Relaxed structures: SbNbO4

In SbNbO4, every Sb atom was replaced by Sc, As or Y. Each began in the structure of SbNbO4, and the atoms and the lattice relaxed within its symmetry.

SbNbO4 (P4/mmm), unstable to distortion according to a learned potential, relaxed in PBEsol (VASP):
{"group": "P4/mmm", "cell": {"a": 3.565, "c": 5.197}, "sites": [["Nb", "1a", 0, 0, 0], ["O", "4i", 0, 0.5, 0.2302], ["Sb", "1d", 0.5, 0.5, 0.5]]}

AsNbO4 (P-4m2), held on the lattice of SbNbO4, relaxed in PBEsol (VASP):
{"group": "P-4m2", "cell": {"a": 3.565, "c": 5.196}, "sites": [["As", "1c", 0.5, 0.5, 0.5], ["Nb", "1a", 0, 0, 0], ["O", "2g", 0, 0.5, 0.1683], ["O", "2g", 0, 0.5, 0.7055]]}
